Relaxed structures: Hf4AlGa

The Al and Ga atoms of Hf4AlGa were arranged in different patterns on the sites that they share. All patterns used one cell of 12 atoms with 4 of these sites, and the atoms and the lattice relaxed.

Hf4AlGa (I422), relaxed in PBE (GPAW):
{"group": "I422", "cell": {"a": 6.778, "c": 5.283}, "sites": [["Al", "2a", 0, 0, 0], ["Ga", "2b", 0, 0, 0.5], ["Hf", "8j", 0.1527, 0.3473, 0.25]]}
